Computed properties of Au2NaLiS2 (P4/mmm)

This crystal was derived from InCuO (Cmme; itself made from Cu2O by substitution) by replacing Cu by Li, then making a 1 + 1 superlattice of Li and Na (001) planes (on the ordered crystal's own axes), then replacing O by S, then replacing In by Au.

Method
PBE: plane-wave DFT (VASP), gave the structure
MACE-MPA-0: machine-learned potential, relaxed for itself

Computing times, on virtual CPUs of a shared server
Method | k-points | One run
PBE (VASP) | 11×11×4 | 2.4 min on 1 CPU
MACE-MPA-0 | n/a | under 1 s on 1 CPU
One run is the wall time to compute the 6-atom cell from scratch, at fixed geometry with those k-points, plus any analysis of its bands, orbitals and charges, which differs between methods.

A machine-learned potential finds that this structure, once disturbed, distorts and gains at least 216 meV per atom. The density of states is a broadened average over interpolated bands, and can be 20% or more from the value at the Fermi level itself. The formation energy's elemental references include the S8 molecule.

Properties
Property | Method and value
Formation energy (eV/atom) | PBE gives −0.456, MACE-MPA-0 gives −0.467
Volume per atom (Å³) | PBE gives 23.31, MACE-MPA-0 gives 23.60
Bulk modulus (GPa) | MACE-MPA-0 gives 32
Density of states at E_F (states/eV per atom) | PBE gives 0.23

It has no band gap in PBE, and the states at the Fermi level are mainly S p and Au d.

Stability
At 0 K, MACE-MPA-0 finds it unstable, with imaginary vibration at the zone centre (down to 129i cm⁻¹).

Structure
data_Au2NaLiS2
_symmetry_space_group_name_H-M 'P4/mmm'
_symmetry_Int_Tables_number 123
_cell_length_a 3.887
_cell_length_b 3.887
_cell_length_c 9.258
_cell_angle_alpha 90
_cell_angle_beta 90
_cell_angle_gamma 90
loop_
_atom_site_label
_atom_site_fract_x
_atom_site_fract_y
_atom_site_fract_z
S1 0.5 0.5 0
S2 0.5 0.5 0.5
Na1 0 0 0
Li1 0 0 0.5
Au1 0.5 0.5 0.2502